Hexagonal GdCuIn from first principles

The starting structure is a calculated one from the Open Quantum Materials Database.

Method
The geometry is from PBEsol (VASP, 500 eV cutoff) under symmetry constraints. Single-point runs followed with r2SCAN (VASP). Values from the machine-learned potential SevenNet-l3i5 follow a separate relaxation.

Computing times, on virtual CPUs of a shared Intel Xeon server
Method | k-points | One run
PBEsol (VASP) | 5×5×9 | 2.6 min on 16 CPUs
r2SCAN (VASP) | 5×5×9 | 28 min on 8 CPUs
rMS-RPBEl (VASP) | 5×5×9 | 21 min on 8 CPUs
SevenNet-l3i5 | n/a | under 1 s on 1 CPU
One run is the wall time to compute the 9-atom cell from scratch, at fixed geometry with those k-points, plus any analysis of its bands, orbitals and charges, which differs between methods.

PBEsol: Without U the 4f levels lie too near the Fermi level. r2SCAN: Without U the 4f levels lie too near the Fermi level. The spins were started parallel, and another order may lie lower.

Structure
The crystal is hexagonal (P-62m). Its primitive cell in fractional coordinates:
a, b, c = 7.38, 7.38, 3.95 Å; α, β, γ = 90°, 90°, 120°
Cu 0 0 0
Cu 0.6667 0.3333 0.5
Cu 0.3333 0.6667 0.5
In 0 0.2519 0.5
In 0.2519 0 0.5
In 0.7481 0.7481 0.5
Gd 0 0.5879 0
Gd 0.5879 0 0
Gd 0.4121 0.4121 0

Stability
At 0 K, SevenNet-l3i5 finds no imaginary vibration in a supercell of 18 atoms.

Properties
Method | Formation energy (eV/atom) | Spin moment per atom (μB) | Volume per atom (Å³) | Bulk modulus (GPa)
PBEsol | −0.442 | 2.40 | 20.70 | n/a
SevenNet-l3i5 | −0.431 | n/a | 21.73 | 71
r2SCAN | n/a | 2.47 | n/a | n/a

It has no band gap in PBEsol.

Experiment
The measured lattice constant a is 7.463 Å (quoted by Stein et al., 2017), while PBEsol gives 7.380 Å. The measured lattice constant c is 3.996 Å (quoted by Stein et al., 2017), while PBEsol gives 3.950 Å. The measured volume per atom is 21.42 Å³ (quoted by Stein et al., 2017), while PBEsol gives 20.70 Å³.